Crystal record: Rb2NaHgF6 (Fm-3m)

This crystal was derived from K2NaZnF6 (I4/m) by replacing K by Rb, then replacing Zn by Hg.

How was it computed?
r2SCAN: meta-GGA DFT, gave the structure
HSE06: hybrid DFT, relaxed for itself
PBEsol: plane-wave DFT, relaxed for itself

Computing times, on virtual CPUs of a shared Intel Xeon server
Method | k-points | One run
r2SCAN | 7×7×7 | 63 s on 1 CPU
PBEsol | 7×7×7 | 35 s on 1 CPU
r2SCAN+SOC | 7×7×7 | 2.7 min on 1 CPU
HSE06 | 7×7×7 | 82 s on 8 CPUs
One run is the wall time to compute the 10-atom cell from scratch, at fixed geometry with those k-points, plus any analysis of its bands, orbitals and charges, which differs between methods.

HSE06 tends to make a metal's bands too wide and its moments too large, so a GGA is often nearer to measurement. The density of states is a broadened average over interpolated bands, and can be 20% or more from the value at the Fermi level itself. A review of the runs doubts the density of states, as the average over energy may be far from the value at the Fermi level itself, and can even change the other way.

Where are the atoms?
The crystal is cubic (Fm-3m). Its primitive cell in fractional coordinates:
a, b, c = 6.205, 6.205, 6.205 Å; α, β, γ = 120°, 120°, 90°
F 0.2529 0.2529 0
F 0.7471 0.7471 0
F 0.2529 0.2529 0.5058
F 0.7471 0.7471 0.4942
F 0.2529 0.7471 0
F 0.7471 0.2529 0
Na 0 0 0
Rb 0.75 0.25 0.5
Rb 0.25 0.75 0.5
Hg 0.5 0.5 0

What does the calculation predict?
Property | Method and value
Formation energy (eV/atom) | r2SCAN gives −2.333, HSE06 gives −2.123, PBEsol gives −2.142
Volume per atom (Å³) | r2SCAN gives 16.90, HSE06 gives 17.44, PBEsol gives 17.02
Bulk modulus (GPa) | PBEsol gives 38
Density of states at E_F (states/eV per atom) | r2SCAN gives 0.84, HSE06 gives 0.80, PBEsol gives 0.83
Shear modulus (GPa) | PBEsol gives 8
Debye temperature from elasticity (K) | PBEsol gives 168

It has no band gap in r2SCAN, and the states at the Fermi level are mainly F p and Hg d. It has none in HSE06 either. The machine-learned potential PET-MAD-S 1.6 disagrees on the Debye temperature from elasticity, giving 246 K.

What is known of its stability?
At 0 K, r2SCAN finds a vibration that is very soft or unstable.